Relaxed structures: ThRu2Ge2

In ThRu2Ge2, one Ge atom in 10 was replaced by As, Sn or Bi. All runs used one cell of 25 atoms, in which the atoms and the lattice relaxed.

As substituting for Ge in ThRu2Ge2 (I4/mmm), 1 in 10, relaxed in r2SCAN:
{"group": "I4", "cell": {"a": 9.567, "c": 9.954}, "sites": [["As", "2a", 0, 0, 0.6308], ["Ge", "2a", 0, 0, 0.3652], ["Ge", "8c", 0.0994, 0.2995, 0.8697], ["Ge", "8c", 0.0998, 0.3003, 0.1315], ["Ru", "4b", 0, 0.5, 0.2507], ["Ru", "8c", 0.0994, 0.8015, 0.7488], ["Ru", "8c", 0.1009, 0.7994, 0.2507], ["Th", "2a", 0, 0, 0.0032], ["Th", "8c", 0.1, 0.3004, 0.4992]]}

As substituting for Ge in ThRu2Ge2 (I4/mmm), 1 in 10, relaxed in PBEsol:
{"group": "I4", "cell": {"a": 9.483, "c": 9.917}, "sites": [["As", "2a", 0, 0, 0.6295], ["Ge", "2a", 0, 0, 0.3672], ["Ge", "8c", 0.0993, 0.2993, 0.8711], ["Ge", "8c", 0.0997, 0.3002, 0.1301], ["Ru", "4b", 0, 0.5, 0.2507], ["Ru", "8c", 0.0994, 0.8015, 0.7485], ["Ru", "8c", 0.1009, 0.7993, 0.2508], ["Th", "2a", 0, 0, 0.003], ["Th", "8c", 0.0999, 0.3003, 0.4993]]}

Sn substituting for Ge in ThRu2Ge2 (I4/mmm), 1 in 10, relaxed in r2SCAN:
{"group": "I4", "cell": {"a": 9.636, "c": 9.999}, "sites": [["Ge", "2a", 0, 0, 0.3564], ["Ge", "8c", 0.1017, 0.3018, 0.1323], ["Ge", "8c", 0.1024, 0.3028, 0.8696], ["Ru", "4b", 0, 0.5, 0.2503], ["Ru", "8c", 0.0998, 0.7991, 0.2458], ["Ru", "8c", 0.1019, 0.7951, 0.7598], ["Sn", "2a", 0, 0, 0.624], ["Th", "2a", 0, 0, 0.9987], ["Th", "8c", 0.1022, 0.3065, 0.4975]]}

Sn substituting for Ge in ThRu2Ge2 (I4/mmm), 1 in 10, relaxed in PBEsol:
{"group": "I4", "cell": {"a": 9.547, "c": 9.968}, "sites": [["Ge", "2a", 0, 0, 0.3573], ["Ge", "8c", 0.1019, 0.302, 0.1306], ["Ge", "8c", 0.1025, 0.303, 0.8713], ["Ru", "4b", 0, 0.5, 0.2503], ["Ru", "8c", 0.0999, 0.7988, 0.2455], ["Ru", "8c", 0.1018, 0.7952, 0.76], ["Sn", "2a", 0, 0, 0.6226], ["Th", "2a", 0, 0, 0.9989], ["Th", "8c", 0.102, 0.3062, 0.4976]]}

Bi substituting for Ge in ThRu2Ge2 (I4/mmm), 1 in 10, relaxed in r2SCAN:
{"group": "I4", "cell": {"a": 9.639, "c": 10.081}, "sites": [["Bi", "2a", 0, 0, 0.618], ["Ge", "2a", 0, 0, 0.3452], ["Ge", "8c", 0.1031, 0.3038, 0.1329], ["Ge", "8c", 0.1033, 0.304, 0.8717], ["Ru", "4b", 0, 0.5, 0.2514], ["Ru", "8c", 0.1006, 0.7977, 0.2433], ["Ru", "8c", 0.1018, 0.7951, 0.7645], ["Th", "2a", 0, 0, 0.0016], ["Th", "8c", 0.1036, 0.3101, 0.4957]]}

Bi substituting for Ge in ThRu2Ge2 (I4/mmm), 1 in 10, relaxed in PBEsol:
{"group": "I4", "cell": {"a": 9.553, "c": 10.039}, "sites": [["Bi", "2a", 0, 0, 0.6167], ["Ge", "2a", 0, 0, 0.3461], ["Ge", "8c", 0.1032, 0.304, 0.8733], ["Ge", "8c", 0.1032, 0.304, 0.1314], ["Ru", "4b", 0, 0.5, 0.2515], ["Ru", "8c", 0.1007, 0.7972, 0.2433], ["Ru", "8c", 0.1017, 0.7954, 0.7642], ["Th", "2a", 0, 0, 0.0018], ["Th", "8c", 0.1033, 0.3096, 0.4959]]}
